Relaxed structures: CuZnO2

In CuZnO2, one Zn atom in 8 was replaced by Al or Mn. All runs used one cell of 32 atoms, in which the atoms and the lattice relaxed.

Al substituting for Zn in CuZnO2 (P-4m2), 1 in 8, spin-polarized, relaxed in PBE:
{"group": "I-42m", "cell": {"a": 9.016, "c": 9.411}, "sites": [["Al", "2b", 0, 0, 0.5], ["Cu", "16j", 0.0004, 0.2495, 0.7507], ["O", "8i", 0.1146, 0.1146, 0.6107], ["O", "8i", 0.126, 0.126, 0.1245], ["O", "16j", 0.1241, 0.3744, 0.8745], ["Zn", "2a", 0, 0, 0], ["Zn", "4c", 0, 0.5, 0], ["Zn", "8i", 0.2494, 0.2494, 0.4991]]}

Mn substituting for Zn in CuZnO2 (P-4m2), 1 in 8, spin-polarized, relaxed in PBE (doubtful):
{"group": "I-42m", "cell": {"a": 9.04, "c": 9.609}, "sites": [["Cu", "16j", 0.0173, 0.2705, 0.2372], ["Mn", "2b", 0, 0, 0.5], ["O", "8i", 0.1092, 0.1092, 0.6072], ["O", "8i", 0.1256, 0.1256, 0.1245], ["O", "16j", 0.1255, 0.3709, 0.8813], ["Zn", "2a", 0, 0, 0], ["Zn", "4c", 0, 0.5, 0], ["Zn", "8i", 0.2489, 0.2489, 0.5042]]}
